Relaxed structures: Hf5TiN6

A uniaxial stress strained Hf5TiN6 along [100]. Positive strain is tensile. Indices refer to the conventional cell of the ordered crystal (P4/mmm). On the cubic axes of the simpler crystal in which Ti and Hf aren't told apart, [100] is of the type <110>. The atoms and the rest of the lattice relaxed, so that the only stress is the imposed one.

Hf5TiN6 (P4/mmm), relaxed in PBEsol (VASP):
{"group": "P4/mmm", "cell": {"a": 3.147, "c": 13.395}, "sites": [["Hf", "1d", 0.5, 0.5, 0.5], ["Hf", "2g", 0, 0, 0.3316], ["Hf", "2h", 0.5, 0.5, 0.1597], ["N", "1b", 0, 0, 0.5], ["N", "1c", 0.5, 0.5, 0], ["N", "2g", 0, 0, 0.1632], ["N", "2h", 0.5, 0.5, 0.3306], ["Ti", "1a", 0, 0, 0]]}

Hf5TiN6 (P4/mmm), relaxed in AM05 (SIESTA):
{"group": "P4/mmm", "cell": {"a": 3.154, "c": 13.433}, "sites": [["Hf", "1d", 0.5, 0.5, 0.5], ["Hf", "2g", 0, 0, 0.3314], ["Hf", "2h", 0.5, 0.5, 0.1595], ["N", "1b", 0, 0, 0.5], ["N", "1c", 0.5, 0.5, 0], ["N", "2g", 0, 0, 0.163], ["N", "2h", 0.5, 0.5, 0.3306], ["Ti", "1a", 0, 0, 0]]}

Hf5TiN6 (P4/mmm), -2% uniaxial strain along [100], relaxed in PBEsol (VASP):
{"group": "Pmmm", "cell": {"a": 3.084, "b": 3.177, "c": 13.418}, "sites": [["Hf", "1h", 0.5, 0.5, 0.5], ["Hf", "2q", 0, 0, 0.3317], ["Hf", "2t", 0.5, 0.5, 0.1598], ["N", "1c", 0, 0, 0.5], ["N", "1f", 0.5, 0.5, 0], ["N", "2q", 0, 0, 0.1632], ["N", "2t", 0.5, 0.5, 0.3306], ["Ti", "1a", 0, 0, 0]]}

Hf5TiN6 (P4/mmm), -2% uniaxial strain along [100], relaxed in AM05 (SIESTA):
{"group": "Pmmm", "cell": {"a": 3.091, "b": 3.184, "c": 13.455}, "sites": [["Hf", "1h", 0.5, 0.5, 0.5], ["Hf", "2q", 0, 0, 0.3316], ["Hf", "2t", 0.5, 0.5, 0.1596], ["N", "1c", 0, 0, 0.5], ["N", "1f", 0.5, 0.5, 0], ["N", "2q", 0, 0, 0.163], ["N", "2t", 0.5, 0.5, 0.3306], ["Ti", "1a", 0, 0, 0]]}

Hf5TiN6 (P4/mmm), -1% uniaxial strain along [100], relaxed in PBEsol (VASP):
{"group": "Pmmm", "cell": {"a": 3.115, "b": 3.162, "c": 13.408}, "sites": [["Hf", "1h", 0.5, 0.5, 0.5], ["Hf", "2q", 0, 0, 0.3316], ["Hf", "2t", 0.5, 0.5, 0.1597], ["N", "1c", 0, 0, 0.5], ["N", "1f", 0.5, 0.5, 0], ["N", "2q", 0, 0, 0.1632], ["N", "2t", 0.5, 0.5, 0.3306], ["Ti", "1a", 0, 0, 0]]}

Hf5TiN6 (P4/mmm), -1% uniaxial strain along [100], relaxed in AM05 (SIESTA):
{"group": "Pmmm", "cell": {"a": 3.122, "b": 3.169, "c": 13.445}, "sites": [["Hf", "1h", 0.5, 0.5, 0.5], ["Hf", "2q", 0, 0, 0.3314], ["Hf", "2t", 0.5, 0.5, 0.1596], ["N", "1c", 0, 0, 0.5], ["N", "1f", 0.5, 0.5, 0], ["N", "2q", 0, 0, 0.163], ["N", "2t", 0.5, 0.5, 0.3306], ["Ti", "1a", 0, 0, 0]]}

Hf5TiN6 (P4/mmm), +1% uniaxial strain along [100], relaxed in PBEsol (VASP):
{"group": "Pmmm", "cell": {"a": 3.132, "b": 3.178, "c": 13.379}, "sites": [["Hf", "1h", 0.5, 0.5, 0.5], ["Hf", "2q", 0, 0, 0.3316], ["Hf", "2t", 0.5, 0.5, 0.1597], ["N", "1c", 0, 0, 0.5], ["N", "1f", 0.5, 0.5, 0], ["N", "2q", 0, 0, 0.1631], ["N", "2t", 0.5, 0.5, 0.3306], ["Ti", "1a", 0, 0, 0]]}

Hf5TiN6 (P4/mmm), +1% uniaxial strain along [100], relaxed in AM05 (SIESTA):
{"group": "Pmmm", "cell": {"a": 3.14, "b": 3.185, "c": 13.417}, "sites": [["Hf", "1h", 0.5, 0.5, 0.5], ["Hf", "2q", 0, 0, 0.3314], ["Hf", "2t", 0.5, 0.5, 0.1595], ["N", "1c", 0, 0, 0.5], ["N", "1f", 0.5, 0.5, 0], ["N", "2q", 0, 0, 0.1629], ["N", "2t", 0.5, 0.5, 0.3306], ["Ti", "1a", 0, 0, 0]]}

Hf5TiN6 (P4/mmm), +2% uniaxial strain along [100], relaxed in PBEsol (VASP):
{"group": "Pmmm", "cell": {"a": 3.119, "b": 3.209, "c": 13.36}, "sites": [["Hf", "1h", 0.5, 0.5, 0.5], ["Hf", "2q", 0, 0, 0.3317], ["Hf", "2t", 0.5, 0.5, 0.1598], ["N", "1c", 0, 0, 0.5], ["N", "1f", 0.5, 0.5, 0], ["N", "2q", 0, 0, 0.1631], ["N", "2t", 0.5, 0.5, 0.3306], ["Ti", "1a", 0, 0, 0]]}

Hf5TiN6 (P4/mmm), +2% uniaxial strain along [100], relaxed in AM05 (SIESTA):
{"group": "Pmmm", "cell": {"a": 3.127, "b": 3.217, "c": 13.398}, "sites": [["Hf", "1h", 0.5, 0.5, 0.5], ["Hf", "2q", 0, 0, 0.3315], ["Hf", "2t", 0.5, 0.5, 0.1596], ["N", "1c", 0, 0, 0.5], ["N", "1f", 0.5, 0.5, 0], ["N", "2q", 0, 0, 0.1629], ["N", "2t", 0.5, 0.5, 0.3306], ["Ti", "1a", 0, 0, 0]]}

Hf5TiN6 (P4/mmm), +2% uniaxial strain along [100], other dimensions held, relaxed in PBEsol (VASP):
{"group": "Pmmm", "cell": {"a": 3.147, "b": 3.209, "c": 13.395}, "sites": [["Hf", "1h", 0.5, 0.5, 0.5], ["Hf", "2q", 0, 0, 0.3318], ["Hf", "2t", 0.5, 0.5, 0.1596], ["N", "1c", 0, 0, 0.5], ["N", "1f", 0.5, 0.5, 0], ["N", "2q", 0, 0, 0.1633], ["N", "2t", 0.5, 0.5, 0.3306], ["Ti", "1a", 0, 0, 0]]}

Hf5TiN6 (P4/mmm), +2% uniaxial strain along [100], other dimensions held, relaxed in AM05 (SIESTA):
{"group": "Pmmm", "cell": {"a": 3.154, "b": 3.217, "c": 13.432}, "sites": [["Hf", "1h", 0.5, 0.5, 0.5], ["Hf", "2q", 0, 0, 0.3315], ["Hf", "2t", 0.5, 0.5, 0.1595], ["N", "1c", 0, 0, 0.5], ["N", "1f", 0.5, 0.5, 0], ["N", "2q", 0, 0, 0.163], ["N", "2t", 0.5, 0.5, 0.3305], ["Ti", "1a", 0, 0, 0]]}
